Computed properties of In3BAs3Sb (Pm)

This crystal was derived from In3GaP3Sb (Pm; itself made from InP by substitution) by replacing P by As, then replacing Ga by B.

Method
Structure relaxed by r2SCAN in our DFT code. Relaxed separately: PBEsol (our DFT code), the machine-learned potential PET-MAD-S 1.6 and SOGGA (VASP).

Computing times, on virtual CPUs of a shared AMD EPYC server
Method | k-points | One run
r2SCAN (our DFT code) | 4×6×4 | 84 s on 1 CPU
r2SCAN (VASP) | 4×6×4 | not given
PBEsol (our DFT code) | 4×6×4 | 46 s on 1 CPU
SOGGA (VASP) | 4×6×4 | not given
mBJ (VASP) | 4×6×4 | not given
HSE06 (our DFT code) | 2×4×2 | 81 s on 1 CPU
PET-MAD-S 1.6 | n/a | under 1 s on 1 CPU
One run is the wall time to compute the 8-atom cell from scratch, at fixed geometry with those k-points, plus any analysis of its bands, orbitals and charges, which differs between methods. Semilocal runs correct the energies, forces and stresses of HSE06 (our DFT code) for a coarse k-mesh, and a single run's time leaves them out.

The hardness isn't simulated, but is estimated as 0.151 times the shear modulus, by Teter's empirical rule. In tests on known covalent crystals, that was typically within 20% of the measured hardness, and at times 50% off. It leaves out the hardening of real samples by alloying, dopants and other defects. SOGGA is a GGA for solids, which keeps the gradient expansion to second order.

Structure
The crystal is monoclinic (Pm). Its primitive cell in extended XYZ format, in Å:
8
Lattice="-2.4658 0 -6.8558 0 4.1385 0 7.3494 0 0.0354" pbc="T T T"
As 3.692 2.069 -2.222
As 0.035 0 -2.565
As 2.172 0 -6.162
B 3.705 2.069 -0.078
In 7.199 0 0.012
In 6.092 2.069 -3.311
In 2.478 0 -3.41
Sb -0.93 2.069 -6.1

B has 3 As at 2.14 to 2.40 and 1 Sb at 2.32 Å.

Stability
At 0 K, r2SCAN finds no imaginary vibration at the zone centre.

Properties
Property | r2SCAN | PBEsol | PET-MAD-S 1.6 | SOGGA
Formation energy (eV/atom) | −0.007 | 0.131 | −0.012 | 0.168
Volume per atom (Å³) | 26.02 | 25.54 | 25.70 | 25.25
Bulk modulus (GPa) | n/a | 57 | 57 | 59
Vickers hardness estimate (GPa) | n/a | 3.0 | 3.8 | 3.3
Shear modulus (GPa) | n/a | 20 | 25 | 22
Debye temperature from elasticity (K) | n/a | 212 | 238 | 222

It has no band gap in r2SCAN.